Relaxed structures: Fe11Si5

In Fe11Si5, one Si atom in 10 (site 2 of 3) was replaced by Ge or Sb. All runs used one cell of 32 atoms, in which the atoms and the lattice relaxed.

Fe11Si5 (Pm-3m), spin-polarized, relaxed in PBEsol:
{"group": "Pm-3m", "cell": {"a": 5.502}, "sites": [["Fe", "3c", 0, 0.5, 0.5], ["Fe", "8g", 0.2477, 0.2477, 0.2477], ["Si", "1a", 0, 0, 0], ["Si", "1b", 0.5, 0.5, 0.5], ["Si", "3d", 0, 0, 0.5]]}

Ge substituting for Si (site 2 of 3) in Fe11Si5 (Pm-3m), 1 in 10, spin-polarized, relaxed in PBEsol:
{"group": "Fm-3m", "cell": {"a": 11.03}, "sites": [["Fe", "24e", 0, 0, 0.2505], ["Fe", "32f", 0.1259, 0.1259, 0.3741], ["Fe", "32f", 0.1276, 0.1276, 0.1276], ["Ge", "4a", 0, 0, 0], ["Si", "4b", 0, 0, 0.5], ["Si", "8c", 0.25, 0.25, 0.25], ["Si", "24d", 0, 0.25, 0.25]]}

Sb substituting for Si (site 2 of 3) in Fe11Si5 (Pm-3m), 1 in 10, spin-polarized, relaxed in PBEsol:
{"group": "Fm-3m", "cell": {"a": 11.102}, "sites": [["Fe", "24e", 0, 0, 0.2531], ["Fe", "32f", 0.1257, 0.1257, 0.3743], ["Fe", "32f", 0.1301, 0.1301, 0.1301], ["Sb", "4a", 0, 0, 0], ["Si", "4b", 0, 0, 0.5], ["Si", "8c", 0.25, 0.25, 0.25], ["Si", "24d", 0, 0.25, 0.25]]}
